Relaxed structures: K2TaNbO6

A uniaxial stress strained K2TaNbO6 along [100]. Positive strain is tensile. The atoms and the rest of the lattice relaxed, so that the only stress is the imposed one.

K2TaNbO6 (P4/mmm), relaxed in LDA:
{"group": "P4/mmm", "cell": {"a": 3.953, "c": 7.906}, "sites": [["K", "2h", 0.5, 0.5, 0.249], ["Nb", "1a", 0, 0, 0], ["O", "2e", 0, 0.5, 0.5], ["O", "2f", 0, 0.5, 0], ["O", "2g", 0, 0, 0.25], ["Ta", "1b", 0, 0, 0.5]]}

K2TaNbO6 (P4/mmm), +1.5% uniaxial strain along [100], relaxed in LDA:
{"group": "Pmmm", "cell": {"a": 3.944, "b": 4.012, "c": 7.889}, "sites": [["K", "2t", 0.5, 0.5, 0.249], ["Nb", "1a", 0, 0, 0], ["O", "1b", 0.5, 0, 0], ["O", "1d", 0.5, 0, 0.5], ["O", "1e", 0, 0.5, 0], ["O", "1g", 0, 0.5, 0.5], ["O", "2q", 0, 0, 0.25], ["Ta", "1c", 0, 0, 0.5]]}

K2TaNbO6 (P4/mmm), +3% uniaxial strain along [100], relaxed in LDA:
{"group": "Pmmm", "cell": {"a": 3.936, "b": 4.071, "c": 7.873}, "sites": [["K", "2t", 0.5, 0.5, 0.2489], ["Nb", "1a", 0, 0, 0], ["O", "1b", 0.5, 0, 0], ["O", "1d", 0.5, 0, 0.5], ["O", "1e", 0, 0.5, 0], ["O", "1g", 0, 0.5, 0.5], ["O", "2q", 0, 0, 0.25], ["Ta", "1c", 0, 0, 0.5]]}

K2TaNbO6 (P4/mmm), +4.5% uniaxial strain along [100], relaxed in LDA:
{"group": "Pmmm", "cell": {"a": 3.928, "b": 4.13, "c": 7.857}, "sites": [["K", "2t", 0.5, 0.5, 0.2489], ["Nb", "1a", 0, 0, 0], ["O", "1b", 0.5, 0, 0], ["O", "1d", 0.5, 0, 0.5], ["O", "1e", 0, 0.5, 0], ["O", "1g", 0, 0.5, 0.5], ["O", "2q", 0, 0, 0.2499], ["Ta", "1c", 0, 0, 0.5]]}

K2TaNbO6 (P4/mmm), +4.5% uniaxial strain along [100], other dimensions held, relaxed in LDA:
{"group": "Pmmm", "cell": {"a": 3.953, "b": 4.13, "c": 7.906}, "sites": [["K", "2t", 0.5, 0.5, 0.249], ["Nb", "1a", 0, 0, 0], ["O", "1b", 0.5, 0, 0], ["O", "1d", 0.5, 0, 0.5], ["O", "1e", 0, 0.5, 0], ["O", "1g", 0, 0.5, 0.5], ["O", "2q", 0, 0, 0.25], ["Ta", "1c", 0, 0, 0.5]]}
